Relaxed structures: HgSiNAs

In HgSiNAs, every Si atom was replaced by Ge or Sn. Each began in the structure of HgSiNAs, and the atoms and the lattice relaxed within its symmetry.

HgGeNAs (P3m1), held on the lattice of HgSiNAs, relaxed in PBE (VASP):
{"group": "P3m1", "cell": {"a": 3.76, "c": 6.323}, "sites": [["As", "1c", "2/3", "1/3", 0.3786], ["Ge", "1a", 0, 0, 0.5585], ["Hg", "1c", "2/3", "1/3", 0.965], ["N", "1a", 0, 0, 0.8458]]}
